Trigonal CaAl2As2 from first principles

The starting structure is a calculated one, made by putting other elements into a structure from the Materials Project or the Crystallography Open Database and relaxing it with the learned potential PET-OMat.

Method
The geometry is from r2SCAN (VASP, 450 eV cutoff) under symmetry constraints. Single-point runs followed with the hybrid HSE06 (VASP).

Computing times, on virtual CPUs of a shared AMD EPYC server
Method | k-points | One run
r2SCAN (VASP) | 10×10×10 | 4.3 min on 1 CPU
rSCAN (VASP) | 10×10×10 | 7.1 min on 1 CPU
HSE06 (VASP) | 6×6×6 | 8.6 min on 16 CPUs
RPA@r2SCAN (VASP) | n/a | 86 min on 8 CPUs
One run is the wall time to compute the 5-atom cell from scratch, at fixed geometry with those k-points, plus any analysis of its bands, orbitals and charges, which differs between methods. The RPA's time for a cell covers about twenty starts of its program, on the primitive cell and several k-meshes, which count as one run.

For the thermal conductivity, force constants were fitted to randomly displaced supercells, with k-meshes of their own, for the phonons' Boltzmann equation with three-phonon, four-phonon and isotope scattering. The crystal is perfect, ordered and at its 0 K volume, and conduction and scattering by electrons are left out. With r2SCAN or PBEsol, half of about 90 measured crystals came within a fifth and nine in ten within a factor of 2, not counting the softest and most anharmonic, for which no value is given. Where no program gave Born charges under r2SCAN, PBEsol's were used, which in eleven tests changed a value by up to 4%. A learned potential lacks long-range dipole forces, and is typically 10 to 25% from DFT.

Properties
Band gap (eV): r2SCAN gives 0.48, HSE06 gives 0.77
Formation energy (eV/atom): r2SCAN gives −0.827
Volume per atom (Å³): r2SCAN gives 23.29
Mean lattice thermal conductivity at 300 K (W/(m K)): r2SCAN gives 14.7

In r2SCAN the gap is indirect; the valence edge is mainly As p. LDA in the program Quantum ESPRESSO disagrees on the band gap, giving 0.03 eV. PBEsol in the program VASP disagrees on the band gap, giving 0.11 eV.

Stability
At 0 K, r2SCAN finds no imaginary vibration at the zone centre. The RPA's numerical error is about 5 meV per atom in a crystal with a clear gap and 15 in one without, or at times three times that, so it doesn't resolve smaller differences. In RPA@r2SCAN (VASP), at the r2SCAN geometry, this crystal's formation energy from the elements is −0.830 eV/atom.

Structure
The crystal is trigonal (R-3m). Its primitive cell in fractional coordinates:
a, b, c = 3.976, 3.976, 8.808 Å; α, β, γ = 103.05°, 103.05°, 60°
Al 0.4498 0.4498 0.3493
Al 0.5502 0.5502 0.6507
Ca 0 0 0
As 0.2575 0.2575 0.7725
As 0.7425 0.7425 0.2275